Relaxed structures: La5SiTe4

In La5SiTe4, one La atom in 20 (next to 2 Si and 4 Te) was replaced by Y or Ba. All runs used one cell of 40 atoms, in which the atoms and the lattice relaxed.

La5SiTe4 (I4/m), relaxed in PBEsol:
{"group": "I4/m", "cell": {"a": 10.05, "c": 6.341}, "sites": [["La", "2a", 0, 0, 0], ["La", "8h", 0.0969, 0.7177, 0.5], ["Si", "2b", 0, 0, 0.5], ["Te", "8h", 0.0938, 0.6962, 0]]}

Y substituting for La (next to 2 Si and 4 Te) in La5SiTe4 (I4/m), 1 in 20, relaxed in r2SCAN:
{"group": "I4/m", "cell": {"a": 14.418, "c": 12.865}, "sites": [["La", "2b", 0, 0, 0.5], ["La", "4d", 0, 0.5, 0.25], ["La", "8h", 0.0923, 0.6872, 0], ["La", "8h", 0.0947, 0.6864, 0.5], ["La", "16i", 0.0914, 0.1876, 0.2494], ["Si", "4c", 0, 0.5, 0], ["Si", "4e", 0, 0, 0.2449], ["Te", "8h", 0.1016, 0.1928, 0], ["Te", "8h", 0.1034, 0.1993, 0.5], ["Te", "16i", 0.1054, 0.6989, 0.2501], ["Y", "2a", 0, 0, 0]]}

Y substituting for La (next to 2 Si and 4 Te) in La5SiTe4 (I4/m), 1 in 20, relaxed in PBEsol:
{"group": "I4/m", "cell": {"a": 14.179, "c": 12.654}, "sites": [["La", "2b", 0, 0, 0.5], ["La", "4d", 0, 0.5, 0.25], ["La", "8h", 0.0929, 0.6894, 0], ["La", "8h", 0.0958, 0.6885, 0.5], ["La", "16i", 0.0921, 0.1896, 0.2494], ["Si", "4c", 0, 0.5, 0], ["Si", "4e", 0, 0, 0.2452], ["Te", "8h", 0.1019, 0.1929, 0], ["Te", "8h", 0.1033, 0.1995, 0.5], ["Te", "16i", 0.1056, 0.6989, 0.25], ["Y", "2a", 0, 0, 0]]}

Ba substituting for La (next to 2 Si and 4 Te) in La5SiTe4 (I4/m), 1 in 20, relaxed in r2SCAN:
{"group": "I4/m", "cell": {"a": 14.502, "c": 12.955}, "sites": [["Ba", "2a", 0, 0, 0], ["La", "2b", 0, 0, 0.5], ["La", "4d", 0, 0.5, 0.25], ["La", "8h", 0.0885, 0.6889, 0.5], ["La", "8h", 0.0916, 0.6872, 0], ["La", "16i", 0.0927, 0.1875, 0.2516], ["Si", "4c", 0, 0.5, 0], ["Si", "4e", 0, 0, 0.26], ["Te", "8h", 0.1068, 0.1981, 0.5], ["Te", "8h", 0.1079, 0.2052, 0], ["Te", "16i", 0.1039, 0.6989, 0.2498]]}

Ba substituting for La (next to 2 Si and 4 Te) in La5SiTe4 (I4/m), 1 in 20, relaxed in PBEsol:
{"group": "I4/m", "cell": {"a": 14.258, "c": 12.736}, "sites": [["Ba", "2a", 0, 0, 0], ["La", "2b", 0, 0, 0.5], ["La", "4d", 0, 0.5, 0.25], ["La", "8h", 0.0889, 0.6908, 0.5], ["La", "8h", 0.0925, 0.6893, 0], ["La", "16i", 0.0935, 0.1897, 0.2513], ["Si", "4c", 0, 0.5, 0], ["Si", "4e", 0, 0, 0.26], ["Te", "8h", 0.1071, 0.1979, 0.5], ["Te", "8h", 0.108, 0.2051, 0], ["Te", "16i", 0.1041, 0.6989, 0.2499]]}
